Relaxed structures: WTe2

One point defect at a time was put into a sheet of WTe2: Te-on-W antisite; W-on-Te antisite. The perfect cell has 36 atoms. Its lattice was held, and the atoms relaxed.

A neutral Te-on-W antisite in a sheet of WTe2, 36-atom cell, relaxed in PBEsol:
36
Lattice="-10.4852 6.0536 0 0 -12.1073 0 0 0 16.6652" pbc="T T F"
Te -6.665 3.847 6.13
Te -1.854 -5.044 6.429
Te -7.045 -1.928 6.429
Te -3.433 -8.096 6.516
Te -0.019 -7.942 6.453
Te -8.768 -4.872 6.54
Te -3.617 -2.067 6.453
Te -0.166 -2.079 6.54
Te -5.191 0.966 6.516
Te -5.341 -5.093 6.588
Te -1.677 0.967 6.567
Te -8.746 1.117 6.588
W -0.01 -9.86 8.325
W -5.262 -7.231 8.325
W -1.739 -6.981 8.325
W -0.185 -4.148 8.325
W -3.517 -4.037 8.325
W -6.986 -3.821 8.325
W -5.31 -1.058 8.325
W -1.952 -1.116 8.325
W -8.749 -0.991 8.325
W -3.454 1.994 8.325
W -6.855 2.118 8.325
Te -8.2 4.734 8.325
Te -3.433 -8.096 10.134
Te -5.341 -5.093 10.062
Te -8.768 -4.872 10.11
Te -0.166 -2.079 10.11
Te -5.191 0.966 10.134
Te -1.677 0.967 10.083
Te -8.746 1.117 10.062
Te -0.019 -7.942 10.197
Te -1.854 -5.044 10.221
Te -3.617 -2.067 10.197
Te -7.045 -1.928 10.221
Te -6.665 3.847 10.52

A neutral W-on-Te antisite in a sheet of WTe2, 36-atom cell, spin-polarized, relaxed in PBEsol:
36
Lattice="-10.4852 6.0536 0 0 -12.1073 0 0 0 16.6652" pbc="T T F"
Te -1.682 -11.098 6.409
Te -7.023 -8.015 6.409
Te -5.308 -5.045 6.409
Te -1.748 -5.045 6.377
Te -10.452 -2.075 6.409
Te -7.023 -2.075 6.409
Te -5.243 1.009 6.377
Te -10.452 4.093 6.409
Te -3.499 -8.069 6.695
Te -3.492 -2.016 6.695
Te -8.738 1.005 6.695
W -8.738 -5.045 7.174
W -5.454 -6.941 8.315
W -1.532 -6.94 8.297
W -3.497 -4.284 8.297
W -0.214 -3.91 8.297
W -8.738 -1.253 8.315
W -5.459 -0.886 8.297
W -1.537 -0.887 8.315
W -3.493 1.77 8.297
W -6.776 2.144 8.297
W -0.224 -9.96 8.386
W -6.766 -3.906 8.386
W -8.738 4.786 8.386
Te -3.479 -8.081 9.896
Te -3.511 -2.027 9.896
Te -8.738 1.027 9.896
Te -8.738 -5.045 9.978
Te -1.748 -5.045 10.202
Te -5.243 1.009 10.202
Te -6.952 -8.089 10.259
Te -5.209 -5.069 10.259
Te -10.481 -1.976 10.259
Te -6.994 -1.976 10.259
Te -0.038 -2.035 10.259
Te -1.781 0.985 10.259
